Crystal record: WSnS3Se (Pm)

This crystal was derived from WMoS3Se (Pm; itself made from WS2 by substitution) by replacing Mo by Sn.

How was it computed?
Structure relaxed by PBE+D3(BJ) in the program VASP.

Computing times, on virtual CPUs of a shared server
Method | k-points | One run
PBE+D3(BJ) (VASP) | 6×11×3 | 2.8 min on 4 CPUs
One run is the wall time to compute the 12-atom cell from scratch, at fixed geometry with those k-points, plus any analysis of its bands, orbitals and charges, which differs between methods.

The density of states is a broadened average over interpolated bands, and can be 20% or more from the value at the Fermi level itself. The formation energy's elemental references include the S8 molecule.

Where are the atoms?
The crystal is monoclinic (Pm). Its primitive cell in extended XYZ format, in Å:
12
Lattice="6.413 0 -0.0127 0 3.3481 0 -0.0188 0 11.8213" pbc="T T T"
S 1.273 1.674 7.386
S 1.291 1.674 10.395
S 5.621 1.674 4.442
S 4.003 0 7.318
S 1.93 0 1.43
S 3.995 0 10.444
Se 5.565 1.674 1.182
Se 1.939 0 4.605
Sn 5.348 1.674 8.88
Sn 4.189 0 2.988
W 1.016 1.674 2.899
W 2.195 0 8.883

What does the calculation predict?
Property | PBE+D3(BJ)
Formation energy (eV/atom) | −0.365
Volume per atom (Å³) | 21.15
Density of states within 0.4 eV of E_F (states/eV per atom) | 0.33

It has no band gap in PBE+D3(BJ), and the states at the Fermi level are mainly W d and S p.